Relaxed structures: Al5As4Sb

In Al5As4Sb, every Al atom was replaced by Ga or In. Each began in the structure of Al5As4Sb, and the atoms and the lattice relaxed within its symmetry.

Al5As4Sb (Imm2), relaxed in vdW-DF3-opt2 (Quantum ESPRESSO):
{"group": "Imm2", "cell": {"a": 4.098, "b": 20.494, "c": 5.781}, "sites": [["Al", "2a", 0, 0, 0.0306], ["Al", "4d", 0, 0.1999, 0.9929], ["Al", "4d", 0, 0.3926, 0.9923], ["As", "4d", 0, 0.1036, 0.2507], ["As", "4d", 0, 0.2967, 0.2495], ["Sb", "2b", 0, 0.5, 0.2486]]}

Al5As4Sb (Imm2), relaxed in r2SCAN+D3(BJ) (our DFT code):
{"group": "Imm2", "cell": {"a": 4.067, "b": 20.348, "c": 5.742}, "sites": [["Al", "2a", 0, 0, 0.9697], ["Al", "4d", 0, 0.2, 0.0068], ["Al", "4d", 0, 0.3928, 0.0077], ["As", "4d", 0, 0.1036, 0.7494], ["As", "4d", 0, 0.2968, 0.7505], ["Sb", "2b", 0, 0.5, 0.7514]]}

Al5As4Sb (Imm2), relaxed in HISS (our DFT code):
{"group": "Imm2", "cell": {"a": 4.068, "b": 20.363, "c": 5.751}, "sites": [["Al", "2a", 0, 0, 0.9704], ["Al", "4d", 0, 0.2, 0.0067], ["Al", "4d", 0, 0.393, 0.0075], ["As", "4d", 0, 0.1035, 0.7494], ["As", "4d", 0, 0.297, 0.7508], ["Sb", "2b", 0, 0.5, 0.7509]]}

Ga5As4Sb (Imm2), relaxed in LDA (VASP):
{"group": "Imm2", "cell": {"a": 4.037, "b": 20.163, "c": 5.689}, "sites": [["As", "4d", 0, 0.1031, 0.7492], ["As", "4d", 0, 0.2969, 0.751], ["Ga", "2a", 0, 0, 0.9718], ["Ga", "4d", 0, 0.1997, 0.007], ["Ga", "4d", 0, 0.3932, 0.007], ["Sb", "2b", 0, 0.5, 0.75]]}

Ga5As4Sb (Imm2), relaxed in r2SCAN+D3(BJ) (our DFT code):
{"group": "Imm2", "cell": {"a": 4.057, "b": 20.274, "c": 5.722}, "sites": [["As", "4d", 0, 0.1032, 0.7492], ["As", "4d", 0, 0.297, 0.7511], ["Ga", "2a", 0, 0, 0.9718], ["Ga", "4d", 0, 0.1998, 0.0069], ["Ga", "4d", 0, 0.3933, 0.0069], ["Sb", "2b", 0, 0.5, 0.7499]]}

Ga5As4Sb (Imm2), relaxed in HISS (our DFT code):
{"group": "Imm2", "cell": {"a": 4.052, "b": 20.272, "c": 5.729}, "sites": [["As", "4d", 0, 0.1031, 0.7494], ["As", "4d", 0, 0.2971, 0.7514], ["Ga", "2a", 0, 0, 0.9724], ["Ga", "4d", 0, 0.1998, 0.0065], ["Ga", "4d", 0, 0.3935, 0.0067], ["Sb", "2b", 0, 0.5, 0.7497]]}

In5As4Sb (Imm2), relaxed in vdW-DF3-opt2 (Quantum ESPRESSO):
{"group": "Imm2", "cell": {"a": 4.403, "b": 21.998, "c": 6.207}, "sites": [["As", "4d", 0, 0.103, 0.7487], ["As", "4d", 0, 0.2968, 0.7508], ["In", "2a", 0, 0, 0.9732], ["In", "4d", 0, 0.1995, 0.0072], ["In", "4d", 0, 0.3934, 0.0061], ["Sb", "2b", 0, 0.5, 0.7512]]}

In5As4Sb (Imm2), relaxed in LDA (VASP):
{"group": "Imm2", "cell": {"a": 4.333, "b": 21.648, "c": 6.109}, "sites": [["As", "4d", 0, 0.103, 0.2512], ["As", "4d", 0, 0.2969, 0.2492], ["In", "2a", 0, 0, 0.0266], ["In", "4d", 0, 0.1996, 0.9928], ["In", "4d", 0, 0.3937, 0.994], ["Sb", "2b", 0, 0.5, 0.2489]]}

In5As4Sb (Imm2), relaxed in r2SCAN+D3(BJ) (our DFT code):
{"group": "Imm2", "cell": {"a": 4.364, "b": 21.82, "c": 6.159}, "sites": [["As", "4d", 0, 0.1031, 0.7489], ["As", "4d", 0, 0.2969, 0.7509], ["In", "2a", 0, 0, 0.9728], ["In", "4d", 0, 0.1996, 0.0073], ["In", "4d", 0, 0.3936, 0.006], ["Sb", "2b", 0, 0.5, 0.7511]]}

In5As4Sb (Imm2), relaxed in HISS (our DFT code):
{"group": "Imm2", "cell": {"a": 4.349, "b": 21.751, "c": 6.145}, "sites": [["As", "4d", 0, 0.103, 0.749], ["As", "4d", 0, 0.2972, 0.751], ["In", "2a", 0, 0, 0.974], ["In", "4d", 0, 0.1997, 0.0066], ["In", "4d", 0, 0.3939, 0.0061], ["Sb", "2b", 0, 0.5, 0.7505]]}

Ga5As4Sb (Imm2), held on the lattice of Al5As4Sb, relaxed in r2SCAN (our DFT code):
{"group": "Imm2", "cell": {"a": 4.086, "b": 20.441, "c": 5.768}, "sites": [["As", "4d", 0, 0.1031, 0.2506], ["As", "4d", 0, 0.2971, 0.2487], ["Ga", "2a", 0, 0, 0.0277], ["Ga", "4d", 0, 0.1998, 0.9935], ["Ga", "4d", 0, 0.3934, 0.9932], ["Sb", "2b", 0, 0.5, 0.2503]]}

Ga5As4Sb (Imm2), held on the lattice of Al5As4Sb, relaxed in PBEsol (our DFT code):
{"group": "Imm2", "cell": {"a": 4.083, "b": 20.415, "c": 5.759}, "sites": [["As", "4d", 0, 0.1031, 0.7493], ["As", "4d", 0, 0.297, 0.7511], ["Ga", "2a", 0, 0, 0.9719], ["Ga", "4d", 0, 0.1997, 0.0068], ["Ga", "4d", 0, 0.3933, 0.0068], ["Sb", "2b", 0, 0.5, 0.7501]]}

Ga5As4Sb (Imm2), held on the lattice of Al5As4Sb, relaxed in LDA (VASP):
{"group": "Imm2", "cell": {"a": 4.062, "b": 20.313, "c": 5.73}, "sites": [["As", "4d", 0, 0.1031, 0.7494], ["As", "4d", 0, 0.297, 0.7511], ["Ga", "2a", 0, 0, 0.9719], ["Ga", "4d", 0, 0.1998, 0.0067], ["Ga", "4d", 0, 0.3933, 0.0069], ["Sb", "2b", 0, 0.5, 0.75]]}

Ga5As4Sb (Imm2), held on the lattice of Al5As4Sb, relaxed in r2SCAN+D3(BJ) (our DFT code):
{"group": "Imm2", "cell": {"a": 4.067, "b": 20.348, "c": 5.742}, "sites": [["As", "4d", 0, 0.1031, 0.7493], ["As", "4d", 0, 0.297, 0.7513], ["Ga", "2a", 0, 0, 0.9719], ["Ga", "4d", 0, 0.1998, 0.0067], ["Ga", "4d", 0, 0.3933, 0.0068], ["Sb", "2b", 0, 0.5, 0.7499]]}

Ga5As4Sb (Imm2), held on the lattice of Al5As4Sb, relaxed in HISS (our DFT code):
{"group": "Imm2", "cell": {"a": 4.068, "b": 20.363, "c": 5.751}, "sites": [["As", "4d", 0, 0.1031, 0.7494], ["As", "4d", 0, 0.2972, 0.7514], ["Ga", "2a", 0, 0, 0.9726], ["Ga", "4d", 0, 0.1999, 0.0063], ["Ga", "4d", 0, 0.3935, 0.0067], ["Sb", "2b", 0, 0.5, 0.7496]]}
